Relaxed structures: BeHgZn2Se4

A uniaxial stress strained BeHgZn2Se4 along [0001]. Positive strain is tensile. Indices refer to the conventional cell of the ordered crystal (R3m). The atoms and the rest of the lattice relaxed, so that the only stress is the imposed one.

BeHgZn2Se4 (R3m), relaxed in r2SCAN (VASP):
{"group": "R3m", "cell": {"a": 3.988, "c": 39.864}, "sites": [["Be", "3a", 0, 0, 0.2539], ["Hg", "3a", 0, 0, 0.5057], ["Se", "3a", 0, 0, 0.0585], ["Se", "3a", 0, 0, 0.3095], ["Se", "3a", 0, 0, 0.5714], ["Se", "3a", 0, 0, 0.8072], ["Zn", "3a", 0, 0, 0.7464], ["Zn", "3a", 0, 0, 0.9975]]}

BeHgZn2Se4 (R3m), +1% uniaxial strain along [0001], relaxed in r2SCAN (VASP):
{"group": "R3m", "cell": {"a": 3.976, "c": 40.263}, "sites": [["Be", "3a", 0, 0, 0.2541], ["Hg", "3a", 0, 0, 0.5059], ["Se", "3a", 0, 0, 0.0583], ["Se", "3a", 0, 0, 0.3093], ["Se", "3a", 0, 0, 0.5712], ["Se", "3a", 0, 0, 0.807], ["Zn", "3a", 0, 0, 0.7466], ["Zn", "3a", 0, 0, 0.9976]]}

BeHgZn2Se4 (R3m), +1% uniaxial strain along [0001], relaxed in PBEsol (VASP):
{"group": "R3m", "cell": {"a": 3.956, "c": 39.981}, "sites": [["Be", "3a", 0, 0, 0.2537], ["Hg", "3a", 0, 0, 0.5059], ["Se", "3a", 0, 0, 0.0584], ["Se", "3a", 0, 0, 0.3092], ["Se", "3a", 0, 0, 0.5713], ["Se", "3a", 0, 0, 0.8073], ["Zn", "3a", 0, 0, 0.7467], ["Zn", "3a", 0, 0, 0.9976]]}

BeHgZn2Se4 (R3m), +2% uniaxial strain along [0001], relaxed in r2SCAN (VASP):
{"group": "R3m", "cell": {"a": 3.965, "c": 40.662}, "sites": [["Be", "3a", 0, 0, 0.7459], ["Hg", "3a", 0, 0, 0.4939], ["Se", "3a", 0, 0, 0.1931], ["Se", "3a", 0, 0, 0.429], ["Se", "3a", 0, 0, 0.6909], ["Se", "3a", 0, 0, 0.9419], ["Zn", "3a", 0, 0, 0.0022], ["Zn", "3a", 0, 0, 0.2532]]}

BeHgZn2Se4 (R3m), +2% uniaxial strain along [0001], relaxed in PBEsol (VASP):
{"group": "R3m", "cell": {"a": 3.945, "c": 40.377}, "sites": [["Be", "3a", 0, 0, 0.7462], ["Hg", "3a", 0, 0, 0.4939], ["Se", "3a", 0, 0, 0.1928], ["Se", "3a", 0, 0, 0.4289], ["Se", "3a", 0, 0, 0.691], ["Se", "3a", 0, 0, 0.9418], ["Zn", "3a", 0, 0, 0.0023], ["Zn", "3a", 0, 0, 0.2531]]}

BeHgZn2Se4 (R3m), +3% uniaxial strain along [0001], relaxed in r2SCAN (VASP):
{"group": "R3m", "cell": {"a": 3.955, "c": 41.061}, "sites": [["Be", "3a", 0, 0, 0.7458], ["Hg", "3a", 0, 0, 0.4937], ["Se", "3a", 0, 0, 0.1932], ["Se", "3a", 0, 0, 0.4291], ["Se", "3a", 0, 0, 0.6911], ["Se", "3a", 0, 0, 0.942], ["Zn", "3a", 0, 0, 0.0021], ["Zn", "3a", 0, 0, 0.253]]}

BeHgZn2Se4 (R3m), +3% uniaxial strain along [0001], relaxed in PBEsol (VASP):
{"group": "R3m", "cell": {"a": 3.934, "c": 40.773}, "sites": [["Be", "3a", 0, 0, 0.2539], ["Hg", "3a", 0, 0, 0.5063], ["Se", "3a", 0, 0, 0.0581], ["Se", "3a", 0, 0, 0.3088], ["Se", "3a", 0, 0, 0.5709], ["Se", "3a", 0, 0, 0.8071], ["Zn", "3a", 0, 0, 0.747], ["Zn", "3a", 0, 0, 0.9979]]}

BeHgZn2Se4 (R3m), +3% uniaxial strain along [0001], other dimensions held, relaxed in r2SCAN (VASP):
{"group": "R3m", "cell": {"a": 3.988, "c": 41.061}, "sites": [["Be", "3a", 0, 0, 0.7458], ["Hg", "3a", 0, 0, 0.494], ["Se", "3a", 0, 0, 0.193], ["Se", "3a", 0, 0, 0.4291], ["Se", "3a", 0, 0, 0.6909], ["Se", "3a", 0, 0, 0.9419], ["Zn", "3a", 0, 0, 0.0022], ["Zn", "3a", 0, 0, 0.2531]]}

BeHgZn2Se4 (R3m), +3% uniaxial strain along [0001], other dimensions held, relaxed in PBEsol (VASP):
{"group": "R3m", "cell": {"a": 3.968, "c": 40.773}, "sites": [["Be", "3a", 0, 0, 0.7461], ["Hg", "3a", 0, 0, 0.494], ["Se", "3a", 0, 0, 0.1927], ["Se", "3a", 0, 0, 0.4291], ["Se", "3a", 0, 0, 0.691], ["Se", "3a", 0, 0, 0.9417], ["Zn", "3a", 0, 0, 0.0022], ["Zn", "3a", 0, 0, 0.253]]}
